Relaxed structures from a DFT study of N on O's site in BaTiO3 (P4mm)

They can include metastable forms and reference structures, such as a clean host or a free molecule. Learned potentials proposed many of the starting structures, and made any amorphous part.

A periodic cell (Ba12NO35Ti12, charge +3), relaxed in HSE06:
60
Lattice="-3.972 -7.944 -4.1134 3.972 -7.944 4.1134 -7.944 3.972 4.1134" pbc="T T T"
Ti -6.014 -5.889 -2.228
O -7.886 -5.961 -2.044
O -3.874 -6.046 -1.991
N -1.664 -9.001 -1.086
O -2.012 -9.914 -0.07
Ba -0.025 -11.863 -0.027
Ba -3.987 -7.917 -0.029
Ba -7.899 -3.96 -0.021
Ba -3.999 -3.948 -0.031
O -1.963 -13.89 0.062
O -1.96 -5.953 0.065
O -2.03 -1.976 0.052
O -5.952 -9.894 0.172
O -6.009 -5.963 0.223
Ti -10.203 -6.284 1.726
Ti -2.054 -1.913 1.839
Ti -1.873 -5.864 1.899
O -1.954 -11.954 2.042
Ti -5.865 -9.854 1.958
Ti -5.737 -5.896 2.014
O -0.087 -2.021 1.988
Ti -9.957 -1.758 1.977
O -5.96 -11.931 2.09
O 1.978 -11.89 2.053
O -3.988 -9.915 2.091
O 0.011 -9.911 2.07
O -1.988 -7.987 2.079
O 2.012 -7.932 2.103
O -3.961 -5.986 2.088
O -0.032 -5.956 2.086
O -5.933 -4.001 2.108
O -1.999 -4.005 2.062
O -7.947 -2.053 2.109
O -3.982 -1.993 2.061
Ti -5.968 -1.936 2.131
O -5.976 -0.093 2.072
O -1.984 -0.031 2.057
Ti -1.93 -9.816 2.231
O -6.032 -7.921 2.167
O -8.47 -5.611 2.354
Ba -8.004 -0.019 3.977
Ba -3.895 0.005 4.008
O -1.975 -9.93 4.062
Ba -3.94 -7.915 4.106
Ba -0.021 -7.878 4.112
Ba -0.035 -3.954 4.1
Ba -3.892 -3.932 4.052
O -5.897 -1.982 4.134
O -5.984 1.984 4.084
O -1.986 -5.95 4.242
O -5.955 -5.92 4.222
Ba -7.779 -3.836 4.238
O -5.937 -10.01 4.308
Ti -5.958 -5.863 6.033
Ti -2.037 -5.85 6.056
Ti -5.824 -2.008 6.081
O -5.977 -0.12 6.137
O -3.982 -5.953 6.19
O -4.015 -1.995 6.21
Ba -3.99 -3.919 8.163

A periodic cell (Ba12NO35Ti12, charge +2, net moment 1 μB), relaxed in HSE06:
60
Lattice="-3.972 -7.944 -4.1134 3.972 -7.944 4.1134 -7.944 3.972 4.1134" pbc="T T T"
Ti -6.218 -5.956 -2.117
O -2.007 -11.897 -1.995
O -3.99 -9.911 -1.978
N -2.124 -7.758 -1.977
O -3.219 -6.979 -1.992
O -7.986 -5.905 -2.008
O -2.068 -3.941 -1.998
O -5.975 -7.911 -1.946
Ba -7.943 -3.951 -0.047
Ba -3.965 -3.927 0.006
O -1.985 -9.937 0.131
O -5.946 -5.936 0.082
O -1.952 -5.892 0.133
O -5.92 -1.963 0.119
O -1.942 -13.915 0.21
O -5.985 -9.93 0.181
Ba -4.075 -8.032 0.162
O -9.969 -5.923 0.169
O -1.995 -1.946 0.164
Ti -2.018 -9.905 1.937
Ti -5.99 -5.954 1.916
Ti -2.004 -5.889 1.911
Ti -5.88 -1.988 1.911
Ti -9.667 -1.777 1.864
Ti -6.054 -10.002 1.985
Ti -9.974 -6.059 1.959
Ti -1.971 -1.924 1.953
O -1.868 -11.997 2.143
O -5.99 -11.882 2.141
O -3.912 -9.964 2.118
O -7.948 -9.907 2.132
O 0.026 -9.905 2.091
O -5.995 -7.851 2.104
O -1.98 -7.95 2.085
O 1.968 -7.929 2.084
O -8 -5.865 2.091
O -3.982 -5.927 2.071
O 0.017 -5.941 2.126
O -1.982 -3.961 2.116
O -5.962 -3.92 2.087
O -3.971 -1.963 2.117
O -7.856 -1.897 2.088
O -5.934 0.057 2.112
Ba -7.988 -7.91 4.038
Ba -3.941 -7.877 3.977
Ba -0.034 -7.922 4.044
Ba -3.991 -3.956 4.034
Ba -0.053 -3.959 4.083
Ba -7.961 -3.935 4.07
Ba -7.951 0.045 4.1
Ba -3.999 -0.015 4.104
O -5.894 -9.829 4.191
O -5.986 -5.925 4.219
O -2.014 -5.934 4.248
O -5.967 -1.961 4.27
Ti -2.119 -6.002 6.035
Ti -6.049 -5.904 6.001
Ti -6.021 -2.006 6.047
O -3.994 -5.968 6.197
Ba -4.058 -4.004 8.085

A periodic cell (Ba12NO35Ti12, charge +1, net moment 2 μB), relaxed in HSE06:
60
Lattice="-3.972 -7.944 -4.1134 3.972 -7.944 4.1134 -7.944 3.972 4.1134" pbc="T T T"
Ti -5.995 -5.974 -2.182
O -1.977 -11.962 -1.985
O -3.931 -9.927 -1.994
O -5.938 -7.943 -1.991
N -1.977 -7.942 -1.989
O -7.911 -5.959 -2.008
O -3.92 -5.963 -1.994
O -1.973 -3.923 -1.988
Ba -7.924 -3.972 -0.08
Ba -4.029 -7.944 0.014
Ba -3.997 -3.956 -0.028
O -1.978 -13.914 0.14
O -5.958 -9.934 0.147
O -1.983 -9.921 0.113
O -5.963 -5.952 0.145
O -1.981 -5.963 0.111
O -5.963 -1.981 0.14
O -1.976 -1.974 0.139
O -9.923 -5.956 0.167
Ti -5.992 -9.949 1.941
Ti -2.016 -9.93 1.918
Ti -5.977 -5.952 1.94
Ti -1.997 -5.962 1.917
Ti -5.985 -1.993 1.935
Ti -2.009 -1.986 1.93
Ti -9.946 -6.123 1.956
Ti -9.953 -1.821 1.953
O -5.942 -11.913 2.123
O -1.966 -11.905 2.105
O -7.931 -9.943 2.113
O -3.948 -9.926 2.1
O 0.023 -9.912 2.099
O -5.956 -7.937 2.114
O -1.981 -7.936 2.098
O 1.994 -7.942 2.117
O -3.966 -5.956 2.096
O 0.01 -5.973 2.098
O -7.958 -5.949 2.123
O -5.958 -3.964 2.113
O -1.966 -3.972 2.099
O -7.949 -1.991 2.121
O -3.954 -1.986 2.101
O -5.957 0.003 2.122
Ba -3.964 -7.93 4.044
Ba -3.963 -3.975 4.046
Ba -3.967 -0.015 4.048
Ba -7.956 -7.944 4.069
Ba -0.026 -7.945 4.079
Ba -7.917 -3.971 4.11
Ba -0.028 -3.991 4.085
Ba -7.951 0 4.07
O -5.95 -9.93 4.275
O -1.986 -5.958 4.254
O -5.954 -5.941 4.254
O -5.953 -1.999 4.258
Ti -2.029 -5.968 6.049
Ti -5.988 -5.923 6.047
Ti -5.973 -2.025 6.05
O -3.949 -5.946 6.223
Ba -3.992 -3.973 8.168

A periodic cell (Ba12NO35Ti12, net moment 1 μB), relaxed in HSE06:
60
Lattice="-3.972 -7.944 -4.1134 3.972 -7.944 4.1134 -7.944 3.972 4.1134" pbc="T T T"
Ti -5.99 -5.972 -2.172
O -1.975 -11.956 -1.991
O -3.924 -9.907 -2.011
O -5.941 -7.944 -1.981
N -1.978 -7.942 -2.008
O -7.915 -5.969 -2.008
O -3.92 -5.984 -2.009
O -1.975 -3.923 -1.992
Ba -7.957 -3.976 -0.067
Ba -3.973 -7.946 -0.007
Ba -0.018 -7.944 -0.015
Ba -3.974 -3.973 -0.04
O -1.975 -13.911 0.148
O -5.945 -9.925 0.145
O -9.926 -6.014 0.092
O -5.949 -5.95 0.141
O -5.957 -1.994 0.143
O -1.982 -9.962 0.165
O -1.985 -5.919 0.17
O -1.978 -1.977 0.154
Ti -5.984 -9.934 1.95
Ti -2.006 -9.942 1.947
Ti -9.948 -6 1.905
Ti -5.972 -5.954 1.938
Ti -9.949 -1.953 1.903
Ti -5.98 -2.001 1.937
Ti -2.011 -1.983 1.947
Ti -1.999 -5.954 1.953
O -5.942 -11.915 2.119
O -1.962 -11.931 2.129
O -7.923 -9.937 2.099
O -3.954 -9.93 2.115
O 0.013 -9.92 2.119
O -5.959 -7.92 2.103
O -1.984 -7.937 2.116
O 1.993 -7.938 2.119
O 0.011 -5.962 2.118
O -7.956 -5.932 2.096
O -3.968 -5.945 2.12
O -5.954 -3.963 2.118
O -1.964 -3.949 2.137
O -7.958 -2.008 2.098
O -3.958 -1.985 2.109
O -5.963 -0.014 2.103
Ba -7.96 -7.941 4.06
Ba -3.977 -7.936 4.06
Ba -0.01 -7.944 4.073
Ba -3.979 -3.97 4.076
Ba -0.007 -3.973 4.08
Ba -7.96 -0.005 4.064
Ba -3.975 -0.011 4.066
O -5.956 -9.872 4.205
O -5.969 -5.947 4.247
O -5.967 -1.991 4.246
O -1.98 -5.956 4.26
Ti -5.988 -5.96 6.045
Ti -5.984 -1.993 6.048
Ti -2.022 -5.971 6.063
O -3.952 -5.951 6.214
Ba -3.975 -3.973 8.165

A periodic cell (Ba12NO35Ti12, charge -1), relaxed in HSE06:
60
Lattice="-3.972 -7.944 -4.1134 3.972 -7.944 4.1134 -7.944 3.972 4.1134" pbc="T T T"
Ti -5.961 -5.962 -2.169
O -1.979 -11.984 -1.985
O -3.987 -9.952 -2.002
O -5.953 -7.941 -1.986
N -1.98 -7.944 -2.025
O -7.929 -5.959 -1.999
O -3.987 -5.939 -2.002
O -1.978 -3.882 -1.986
Ba -7.943 -3.973 -0.059
Ba -3.991 -7.947 -0.032
Ba -3.97 -3.971 -0.049
O -1.987 -13.908 0.147
O -5.953 -9.931 0.147
O -1.985 -9.939 0.14
O -9.929 -5.972 0.108
O -5.952 -5.956 0.141
O -1.989 -5.942 0.138
O -5.949 -1.983 0.138
O -1.991 -1.976 0.149
Ti -1.997 -9.935 1.937
Ti -5.98 -5.962 1.946
Ti -2.004 -5.962 1.939
Ti -9.946 -5.859 1.937
Ti -9.945 -2.117 1.941
Ti -5.978 -1.987 1.944
Ti -1.996 -1.988 1.948
Ti -5.972 -9.935 1.957
O -5.94 -11.915 2.112
O -1.981 -11.909 2.115
O -7.921 -9.94 2.104
O -3.956 -9.93 2.11
O -0.008 -9.914 2.106
O -5.945 -7.943 2.115
O -1.992 -7.94 2.113
O 1.988 -7.93 2.122
O -7.913 -5.98 2.109
O -3.961 -5.957 2.114
O -0.009 -5.965 2.106
O -5.952 -3.969 2.112
O -1.993 -3.973 2.121
O -7.91 -1.964 2.109
O -3.961 -1.985 2.119
O -5.942 0.006 2.11
Ba -7.943 -7.957 4.072
Ba -3.989 -7.953 4.083
Ba -0.003 -7.942 4.067
Ba -7.933 -3.972 4.085
Ba -3.982 -3.973 4.078
Ba 0 -3.973 4.062
Ba -7.947 0.01 4.071
Ba -3.987 0.005 4.084
O -5.956 -9.918 4.218
O -5.957 -5.949 4.234
O -5.957 -1.986 4.237
O -1.978 -5.957 4.255
Ti -5.975 -5.987 6.048
Ti -5.975 -1.967 6.048
Ti -1.997 -5.961 6.063
O -3.947 -5.944 6.216
Ba -3.989 -3.974 8.159

A periodic cell (Ba12NO35Ti12, charge +1), relaxed in HSE06:
60
Lattice="-3.972 -7.944 -4.1134 3.972 -7.944 4.1134 -7.944 3.972 4.1134" pbc="T T T"
Ti -6.193 -5.973 -2.116
O -2.006 -11.918 -2.001
O -3.981 -9.916 -1.993
N -2.141 -7.794 -2.008
O -3.314 -6.878 -2.006
O -7.964 -5.917 -2.01
O -2.062 -3.976 -2.005
O -5.989 -7.924 -1.945
Ba -7.958 -3.955 -0.049
Ba -3.943 -3.952 -0.001
Ba -3.996 -8.015 0.115
O -9.965 -5.98 0.099
O -5.932 -5.939 0.085
O -5.914 -1.983 0.121
O -1.935 -13.916 0.207
O -1.975 -9.966 0.168
O -5.963 -9.92 0.173
O -1.939 -5.886 0.194
O -1.99 -1.963 0.17
Ti -9.702 -1.858 1.837
Ti -9.981 -5.92 1.914
Ti -5.958 -5.949 1.915
Ti -5.893 -1.996 1.913
Ti -6.034 -9.986 1.982
Ti -2.011 -9.925 1.958
Ti -1.983 -5.905 1.955
Ti -1.98 -1.941 1.963
O -5.98 -11.887 2.128
O -3.904 -9.968 2.122
O -7.933 -9.911 2.12
O 0.03 -9.917 2.112
O -5.992 -7.85 2.093
O -1.974 -7.949 2.114
O 1.982 -7.95 2.098
O -3.989 -5.928 2.094
O -8.024 -5.84 2.073
O -1.978 -3.953 2.148
O -5.949 -3.939 2.094
O -3.967 -1.976 2.126
O -7.858 -1.946 2.084
O -5.933 0.031 2.096
O -1.854 -12.008 2.152
O 0.02 -5.947 2.153
Ba -7.986 -7.902 4.024
Ba -3.95 -7.888 3.997
O -5.875 -9.815 4.138
Ba -0.015 -7.933 4.052
Ba -3.996 -3.952 4.061
Ba -7.983 -3.933 4.067
Ba -0.027 -3.946 4.082
Ba -7.953 0.034 4.096
Ba -4 -0.006 4.118
O -5.991 -5.933 4.222
O -2.002 -5.939 4.256
O -5.969 -1.965 4.27
Ti -6.046 -5.901 6.011
Ti -2.114 -6.005 6.054
Ti -6.01 -1.948 6.055
O -3.98 -5.985 6.192
Ba -4.008 -3.99 8.127

A periodic cell (Ba12NO35Ti12, charge +3, net moment 2 μB), relaxed in HSE06:
60
Lattice="-3.972 -7.944 -4.1134 3.972 -7.944 4.1134 -7.944 3.972 4.1134" pbc="T T T"
Ti -6.22 -5.944 -2.12
O -1.985 -11.923 -1.998
O -3.959 -9.927 -1.969
N -2.255 -7.844 -1.959
O -3.204 -7.041 -1.982
O -7.983 -5.927 -2.008
O -2.024 -3.903 -1.993
O -5.928 -7.92 -1.938
Ba -7.941 -3.939 -0.052
O -1.963 -5.89 0.045
Ba -3.985 -3.901 0.02
O -1.978 -9.943 0.11
O -5.95 -5.939 0.098
O -5.92 -1.957 0.128
O -1.943 -13.928 0.21
O -5.982 -9.941 0.189
Ba -4.109 -8.033 0.23
O -9.952 -5.943 0.195
O -1.975 -1.936 0.166
Ti -2.015 -9.895 1.925
Ti -6.025 -5.942 1.925
Ti -2.028 -5.869 1.869
Ti -5.847 -1.974 1.917
Ti -1.943 -1.89 1.947
Ti -6.067 -10.01 1.986
Ti -9.954 -6.145 1.98
Ti -9.632 -1.665 1.953
O -1.866 -12.011 2.144
O -5.98 -11.887 2.15
O -3.9 -9.961 2.123
O -7.938 -9.917 2.135
O 0.043 -9.909 2.085
O -1.967 -7.964 2.057
O -5.986 -7.854 2.122
O 1.974 -7.926 2.07
O -7.988 -5.873 2.106
O -3.938 -5.93 2.055
O 0.031 -5.949 2.09
O -1.964 -3.984 2.086
O -5.956 -3.921 2.091
O -3.961 -1.962 2.107
O -7.894 -1.935 2.107
O -5.952 0.037 2.112
Ba -3.926 -7.873 3.96
Ba -0.039 -7.915 4.033
Ba -3.975 -3.963 4.019
Ba -7.966 -7.926 4.057
Ba -7.951 -3.95 4.093
Ba -0.063 -3.97 4.09
Ba -3.985 -0.023 4.095
Ba -7.928 0.065 4.123
O -5.972 -5.915 4.208
O -2.004 -5.941 4.246
O -5.915 -9.842 4.293
O -5.958 -1.965 4.252
Ti -2.111 -6.003 6.029
Ti -6.038 -5.867 5.987
Ti -6.028 -2.021 6.026
O -3.98 -5.962 6.194
Ba -4.057 -4.01 8.044

A periodic cell (Ba12NO35Ti12, charge +5), relaxed in DD-RSH-CAM:
60
Lattice="-3.972 -7.944 -4.1134 3.972 -7.944 4.1134 -7.944 3.972 4.1134" pbc="T T T"
Ti -6.259 -6.005 -2.097
O -1.968 -12.005 -1.962
O -2.009 -3.91 -1.978
O -3.731 -9.374 -1.922
N -2.789 -8.575 -1.927
O -5.992 -7.852 -1.893
O -3.024 -7.393 -1.928
Ba -7.973 -3.907 -0.095
Ba 0.015 -7.942 0.023
O -2.022 -5.886 0.009
Ba -3.976 -3.85 -0.003
Ba 0.022 -3.822 0.023
O -1.925 -9.977 0.061
O -5.951 -9.913 0.092
O -5.935 -5.887 0.11
O -5.965 -1.927 0.126
O -1.964 -1.853 0.198
O -1.938 -13.908 0.27
O -9.864 -5.949 0.328
Ba -4.154 -7.899 0.378
Ti -1.999 -10.072 1.894
Ti -6.063 -9.925 1.877
Ti -1.939 -5.964 1.887
Ti -5.883 -5.739 1.939
Ti -5.958 -1.828 1.899
O 1.937 -7.912 2.022
O -1.981 -7.782 2.022
O -0.015 -5.901 2.032
Ti -2.2 -1.907 1.965
O -1.895 -11.919 2.127
O -3.872 -9.971 2.072
O 0.031 -9.897 2.075
Ti -9.573 -6.277 2.06
O -3.978 -5.859 2.074
O -5.977 -3.948 2.085
O -1.89 -3.765 2.083
O -7.919 -1.986 2.141
O -4.01 -1.937 2.072
Ti -9.662 -1.704 2.097
O -5.991 0.016 2.076
O -5.968 -8.089 2.154
O -7.836 -5.979 2.161
Ba -3.962 -7.896 3.982
Ba -0.048 -7.892 3.98
Ba -3.971 -3.942 4.018
Ba -7.862 -8.033 4.106
Ba -0.041 -3.983 4.075
Ba -3.967 0.003 4.058
O -5.95 -5.928 4.214
O -2.017 -5.908 4.177
O -5.973 -1.944 4.197
O -6.025 -9.967 4.482
Ti -2.11 -5.884 5.949
Ti -5.989 -2.02 5.946
Ti -6.017 -5.877 5.979
O -3.99 -2.018 6.148
O -3.98 -5.939 6.185
O -0.083 -5.927 6.199
O -2.007 -3.995 6.21
Ba -4.095 -3.925 7.956

A periodic cell (Ba12NO35Ti12, charge +4, net moment 1 μB), relaxed in DD-RSH-CAM:
60
Lattice="-3.972 -7.944 -4.1134 3.972 -7.944 4.1134 -7.944 3.972 4.1134" pbc="T T T"
Ti -6.009 -5.879 -2.237
O -7.907 -5.959 -2.052
O -3.877 -6.037 -1.994
N -1.723 -9.142 -0.886
Ba -4.038 -7.889 -0.014
Ba -7.892 -3.962 -0.039
Ba -3.995 -3.962 -0.04
O -5.944 -1.992 0.017
O -2.021 -1.969 0.034
O -1.966 -13.86 0.085
O -1.959 -9.964 0.066
O -1.954 -5.975 0.057
O -5.925 -9.894 0.192
O -6.023 -5.977 0.258
Ti -10.249 -6.31 1.619
Ti -2.067 -1.91 1.808
Ti -1.866 -5.855 1.894
O 1.969 -11.878 2.038
Ti -5.849 -9.847 1.967
Ti -5.703 -5.895 2.03
O -1.977 -3.999 2.028
O -3.967 -2.001 2.047
O -0.059 -1.998 1.965
Ti -5.963 -1.924 2.035
Ti -9.964 -1.746 1.971
O -1.983 -0.039 2.045
O -1.958 -11.966 2.083
O -7.994 -9.907 2.098
O -3.983 -9.925 2.122
O -0.018 -9.906 2.084
O -1.983 -8.003 2.092
O 2.005 -7.912 2.076
O -3.93 -5.97 2.082
O -0.028 -5.946 2.068
O -5.954 -4.019 2.125
O -7.949 -2.051 2.106
O -5.976 -0.108 2.063
O -5.996 -7.928 2.181
Ti -1.909 -9.816 2.282
O -8.622 -5.607 2.446
Ba -8.025 -0.042 3.923
Ba -3.874 -3.912 4.042
Ba -3.874 -0.017 3.989
O -5.976 1.971 4.042
Ba -7.926 -7.938 4.1
Ba -3.935 -7.905 4.093
Ba 0.001 -7.855 4.09
Ba -0.045 -3.957 4.099
O -5.977 -5.914 4.21
O -1.975 -5.935 4.24
Ba -7.749 -3.789 4.223
O -5.891 -1.967 4.165
O -5.944 -10.02 4.319
Ti -5.924 -5.857 6.019
Ti -1.998 -5.835 6.036
Ti -5.824 -2.015 6.021
O -6.004 -0.064 6.107
O -4.006 -5.947 6.169
O -1.989 -3.996 6.198
Ba -4.008 -3.892 8.135

A periodic cell (Ba12NO35Ti12, charge +3), relaxed in DD-RSH-CAM:
60
Lattice="-3.972 -7.944 -4.1134 3.972 -7.944 4.1134 -7.944 3.972 4.1134" pbc="T T T"
Ti -6.022 -5.88 -2.228
O -7.887 -5.962 -2.033
O -3.86 -6.038 -1.998
N -1.701 -9.05 -1.038
Ba -0.03 -11.864 -0.029
O -2.03 -9.953 -0.018
Ba -3.995 -7.919 -0.032
O -1.956 -5.948 0.048
Ba -7.888 -3.963 -0.016
Ba -3.999 -3.946 -0.041
O -2.033 -1.967 0.038
O -1.972 -13.885 0.086
O -5.944 -9.892 0.199
O -6.004 -5.976 0.257
Ti -10.216 -6.296 1.724
Ti -2.049 -1.911 1.817
Ti -1.874 -5.858 1.875
Ti -5.855 -9.84 1.974
Ti -5.707 -5.893 2.032
O -1.999 -4.012 2.044
O -0.098 -2.033 1.976
Ti -9.957 -1.736 1.97
O -1.985 -0.045 2.046
O -1.953 -11.962 2.06
O -5.957 -11.933 2.103
O -3.986 -9.915 2.113
O 0.006 -9.906 2.069
O -1.985 -7.996 2.075
O 2.006 -7.93 2.088
O -3.935 -5.985 2.086
O -0.041 -5.961 2.07
O -5.926 -4.014 2.111
O -7.943 -2.046 2.101
O -3.978 -1.997 2.05
Ti -5.956 -1.931 2.086
O -5.97 -0.112 2.074
Ti -1.924 -9.808 2.224
O -6.01 -7.924 2.183
O -8.518 -5.632 2.386
Ba -8.001 -0.019 3.962
Ba -3.881 -0.002 4.003
O -1.969 -9.924 4.077
Ba -3.926 -7.901 4.109
Ba -0.024 -7.858 4.096
Ba -0.048 -3.957 4.098
Ba -3.878 -3.926 4.05
O -5.892 -1.988 4.14
O -5.989 1.984 4.094
O -5.95 -5.918 4.22
Ba -7.778 -3.84 4.211
O -5.938 -10.001 4.309
O -1.981 -5.944 4.266
Ti -5.956 -5.851 6.029
Ti -5.832 -2.005 6.034
Ti -2.035 -5.83 6.07
O -5.994 -0.121 6.126
O -5.965 -7.905 6.159
O -3.985 -5.945 6.191
O -4.029 -1.985 6.209
Ba -3.999 -3.902 8.148

A periodic cell (Ba12NO35Ti12, charge +2, net moment 1 μB), relaxed in DD-RSH-CAM:
60
Lattice="-3.972 -7.944 -4.1134 3.972 -7.944 4.1134 -7.944 3.972 4.1134" pbc="T T T"
Ti -6.239 -5.958 -2.113
O -2.008 -11.897 -1.992
O -3.992 -9.916 -1.975
N -2.104 -7.74 -1.986
O -3.183 -6.954 -1.994
O -7.999 -5.911 -2.006
O -2.048 -3.942 -2.009
O -5.985 -7.911 -1.942
Ba -7.94 -3.953 -0.054
Ba -3.966 -3.933 -0.002
O -1.984 -9.939 0.133
O -5.961 -5.938 0.086
O -1.937 -5.885 0.149
O -5.91 -1.966 0.115
O -1.957 -13.922 0.223
O -5.988 -9.929 0.197
Ba -4.076 -8.029 0.152
O -9.977 -5.929 0.188
O -1.994 -1.952 0.18
Ti -9.644 -1.766 1.844
Ti -2.019 -9.897 1.933
Ti -5.996 -5.957 1.911
Ti -2.008 -5.884 1.911
Ti -5.884 -1.992 1.897
Ti -6.065 -10.011 1.994
Ti -9.979 -6.07 1.966
Ti -1.976 -1.924 1.958
O -1.885 -12.013 2.144
O -5.996 -11.875 2.143
O -3.9 -9.958 2.108
O -7.949 -9.909 2.142
O 0.032 -9.909 2.087
O -1.978 -7.957 2.079
O 1.964 -7.927 2.085
O -5.991 -7.836 2.097
O -8.002 -5.869 2.093
O -3.979 -5.925 2.064
O 0.019 -5.944 2.129
O -1.986 -3.962 2.12
O -5.96 -3.915 2.08
O -3.976 -1.966 2.114
O -7.847 -1.892 2.077
O -5.941 0.059 2.106
Ba -7.986 -7.907 4.042
Ba -3.936 -7.871 3.958
Ba -0.036 -7.93 4.041
Ba -3.996 -3.957 4.034
Ba -0.059 -3.956 4.085
Ba -7.959 -3.934 4.068
Ba -7.952 0.043 4.103
Ba -4.007 -0.024 4.107
O -5.872 -9.82 4.179
O -5.986 -5.917 4.223
O -2.019 -5.934 4.257
O -5.971 -1.964 4.283
Ti -2.117 -6.008 6.036
Ti -6.045 -5.902 5.996
Ti -6.028 -2.009 6.049
O -3.989 -5.967 6.199
Ba -4.063 -4.009 8.1

A periodic cell (Ba12NO35Ti12, charge +1, net moment 2 μB), relaxed in DD-RSH-CAM:
60
Lattice="-3.972 -7.944 -4.1134 3.972 -7.944 4.1134 -7.944 3.972 4.1134" pbc="T T T"
Ti -5.999 -5.975 -2.183
O -1.975 -11.961 -1.986
O -3.93 -9.935 -1.998
O -5.934 -7.944 -1.997
N -1.974 -7.942 -1.987
O -7.909 -5.961 -2.01
O -3.921 -5.956 -1.997
O -1.972 -3.923 -1.991
Ba -7.922 -3.972 -0.087
Ba -4.031 -7.945 0.007
Ba -4.005 -3.958 -0.032
O -1.976 -13.913 0.149
O -1.982 -9.929 0.122
O -1.979 -5.957 0.12
O -1.975 -1.977 0.147
O -5.959 -9.937 0.153
O -9.922 -5.964 0.174
O -5.964 -5.951 0.154
O -5.964 -1.98 0.155
Ti -5.996 -9.945 1.935
Ti -2.019 -9.938 1.915
Ti -5.981 -5.955 1.937
Ti -1.998 -5.962 1.911
Ti -5.992 -1.991 1.937
Ti -2.011 -1.99 1.926
Ti -9.948 -6.125 1.956
Ti -9.958 -1.817 1.95
O -5.941 -11.91 2.125
O -1.967 -11.908 2.102
O -7.927 -9.941 2.116
O -3.946 -9.926 2.098
O 0.025 -9.915 2.098
O -5.954 -7.936 2.112
O -1.982 -7.939 2.089
O 1.996 -7.942 2.119
O -7.952 -5.955 2.123
O -3.961 -5.954 2.093
O 0.013 -5.97 2.098
O -5.963 -3.964 2.109
O -1.971 -3.973 2.098
O -7.947 -1.981 2.12
O -3.951 -1.985 2.099
O -5.953 0.006 2.119
Ba -3.966 -7.929 4.034
Ba -3.969 -3.974 4.047
Ba -3.96 -0.013 4.047
Ba -7.949 -7.944 4.069
Ba -0.025 -7.945 4.071
Ba -7.915 -3.97 4.108
Ba -0.031 -3.989 4.086
Ba -7.947 0.001 4.071
O -5.949 -9.923 4.281
O -1.986 -5.957 4.266
O -5.952 -5.942 4.261
O -5.95 -1.996 4.267
Ti -2.035 -5.967 6.049
Ti -5.993 -5.919 6.043
Ti -5.975 -2.028 6.047
O -3.948 -5.948 6.226
Ba -3.992 -3.974 8.167

A periodic cell (Ba12NO35Ti12, net moment 1 μB), relaxed in DD-RSH-CAM:
60
Lattice="-3.972 -7.944 -4.1134 3.972 -7.944 4.1134 -7.944 3.972 4.1134" pbc="T T T"
Ti -5.989 -5.972 -2.173
O -1.976 -11.961 -1.996
O -3.919 -9.916 -2.015
O -5.939 -7.943 -1.981
N -1.978 -7.942 -2.019
O -7.911 -5.968 -2.007
O -3.914 -5.973 -2.015
O -1.975 -3.918 -1.997
Ba -7.958 -3.977 -0.071
Ba -3.967 -7.945 -0.008
Ba -0.026 -7.944 -0.018
Ba -3.974 -3.972 -0.039
O -9.926 -6.026 0.095
O -5.947 -5.95 0.149
O -1.975 -13.912 0.157
O -1.982 -9.965 0.177
O -5.944 -9.924 0.157
O -1.985 -5.915 0.182
O -5.957 -1.995 0.151
O -1.978 -1.977 0.163
Ti -5.985 -9.934 1.949
Ti -2.007 -9.943 1.948
Ti -9.949 -6.015 1.896
Ti -5.975 -5.954 1.934
Ti -5.983 -2.001 1.934
Ti -2.011 -1.984 1.945
Ti -9.95 -1.937 1.894
Ti -2.002 -5.953 1.953
O -5.945 -11.915 2.122
O -1.964 -11.931 2.131
O -7.92 -9.937 2.098
O -3.951 -9.93 2.117
O 0.016 -9.919 2.118
O -5.958 -7.919 2.101
O -1.983 -7.936 2.116
O 1.992 -7.938 2.115
O 0.014 -5.963 2.118
O -7.956 -5.943 2.091
O -3.968 -5.946 2.12
O -5.959 -3.963 2.118
O -1.966 -3.948 2.14
O -7.957 -1.999 2.092
O -3.956 -1.986 2.109
O -5.963 -0.014 2.102
Ba -7.965 -7.938 4.055
Ba -3.973 -7.932 4.053
Ba -0.011 -7.944 4.075
Ba -3.978 -3.97 4.071
Ba -0.007 -3.973 4.082
Ba -7.966 -0.008 4.059
Ba -3.972 -0.015 4.059
O -5.955 -9.86 4.208
O -1.98 -5.956 4.271
O -5.971 -5.945 4.254
O -5.969 -1.994 4.255
Ti -5.99 -5.958 6.043
Ti -5.985 -1.995 6.045
Ti -2.023 -5.973 6.063
O -3.949 -5.95 6.214
Ba -3.975 -3.972 8.164

A periodic cell (Ba12NO35Ti12, charge -1), relaxed in DD-RSH-CAM:
60
Lattice="-3.972 -7.944 -4.1134 3.972 -7.944 4.1134 -7.944 3.972 4.1134" pbc="T T T"
Ti -5.962 -5.962 -2.171
O -3.989 -9.953 -2.004
O -5.954 -7.941 -1.987
N -1.982 -7.944 -2.033
O -7.928 -5.959 -1.998
O -3.988 -5.938 -2.004
O -1.979 -3.871 -1.988
Ba -7.94 -3.974 -0.063
Ba -3.969 -3.971 -0.054
Ba -3.993 -7.947 -0.034
O -9.928 -5.976 0.113
O -1.99 -5.941 0.148
O -5.948 -1.983 0.148
O -1.987 -13.908 0.157
O -5.952 -9.931 0.157
O -1.985 -9.941 0.151
O -5.951 -5.957 0.151
O -1.991 -1.975 0.159
Ti -1.998 -9.935 1.935
Ti -5.981 -5.963 1.943
Ti -2.005 -5.962 1.937
Ti -9.947 -5.86 1.93
Ti -9.947 -2.117 1.933
Ti -5.978 -1.987 1.941
Ti -1.997 -1.988 1.946
Ti -5.972 -9.936 1.955
O -5.941 -11.915 2.112
O -1.98 -11.909 2.114
O -7.919 -9.94 2.103
O -3.954 -9.93 2.111
O -0.007 -9.913 2.105
O -5.945 -7.944 2.115
O -1.991 -7.939 2.111
O 1.987 -7.929 2.121
O -7.909 -5.981 2.107
O -3.959 -5.957 2.114
O -0.008 -5.965 2.105
O -5.951 -3.969 2.111
O -1.992 -3.972 2.12
O 1.992 -4.048 2.126
O -7.905 -1.964 2.107
O -3.959 -1.985 2.12
O -5.943 0.006 2.11
Ba -7.944 -7.956 4.069
Ba -3.99 -7.953 4.083
Ba -0.003 -7.942 4.065
Ba -7.933 -3.972 4.082
Ba -3.981 -3.973 4.076
Ba 0.001 -3.973 4.058
Ba -7.949 0.01 4.067
Ba -3.987 0.005 4.083
O -5.956 -9.917 4.222
O -5.957 -5.947 4.242
O -5.957 -1.988 4.245
O -1.977 -5.957 4.266
Ti -5.976 -5.983 6.044
Ti -5.976 -1.97 6.044
Ti -1.998 -5.962 6.061
O -3.945 -5.944 6.215
Ba -3.992 -3.974 8.155
